Cu10AlCo (P-62m)

Cu10AlCo was built from Cu5Al (P-62m) by making a 1 + 1 superlattice of Al and In (0001) planes, then replacing In by Co.

The geometry is from r2SCAN (VASP, 500 eV cutoff) under symmetry constraints. Single-point runs followed with optB86b-vdW+SOC (VASP). Values from PBEsol (VASP) and the machine-learned potential MACE-MPA-0 follow a separate relaxation.

Computing times, on virtual CPUs of a shared Intel Xeon server
Method | k-points | One run
r2SCAN (VASP) | 8×8×4 | 4.2 min on 16 CPUs
PBEsol (VASP) | 8×8×4 | 5.5 min on 2 CPUs
optB86b-vdW+SOC (VASP) | 8×8×4 | 2.8 min on 16 CPUs
MACE-MPA-0 | n/a | under 1 s on 1 CPU
One run is the wall time to compute the 12-atom cell from scratch, at fixed geometry with those k-points, plus any analysis of its bands, orbitals and charges, which differs between methods.

In a related crystal, the refractive index at 589 nm still moved on a denser k-mesh. r2SCAN tends to overstate a metal's moments. Optical values are for the mean permittivity over polarisations, from direct transitions, broadened by 0.1 eV or more, and lack excitons, local fields and phonons. They have a k-mesh of their own (12×12×6), which can leave them a few per cent off. Free electrons have Gaussian fillings of 0.2 eV here, and an assumed damping of 0.1 eV. In tests on known metals, the reflectance of orange or red light was typically 5 points off, but up to 30 in coloured ones such as copper and gold. In tests on known crystals, the index and extinction at 193 nm were typically 0.1 off, and at times 0.6. The spins were started parallel, and another order may lie lower.

Formation energy (eV/atom): r2SCAN gives 0.001, PBEsol gives −0.002, MACE-MPA-0 gives 0.000
Spin moment per atom (μB): r2SCAN gives 0.17, PBEsol gives 0.11, optB86b-vdW+SOC gives 0.11
Volume per atom (Å³): r2SCAN gives 11.70, PBEsol gives 11.48, MACE-MPA-0 gives 12.06
Reflectance at 589 nm (%): r2SCAN gives 72.9, PBEsol gives 71.3
Refractive index at 589 nm: r2SCAN gives 1.64, PBEsol gives 1.79
Extinction coefficient at 193 nm: r2SCAN gives 1.75, PBEsol gives 1.74
Bulk modulus (GPa): MACE-MPA-0 gives 134

It has no band gap in r2SCAN, and the states at the Fermi level are mainly Co d and Cu d.

At 0 K, MACE-MPA-0 finds no imaginary vibration in a supercell of 48 atoms.

The crystal is hexagonal, P-62m (No. 189), with a = 4.400 Å, c = 8.372 Å. Its sites are Co 1a (0, 0, 0); Al 1b (0, 0, 1/2); Cu 2c (1/3, 2/3, 0), 2d (1/3, 2/3, 1/2), 6i (0, 0.6659, 0.248).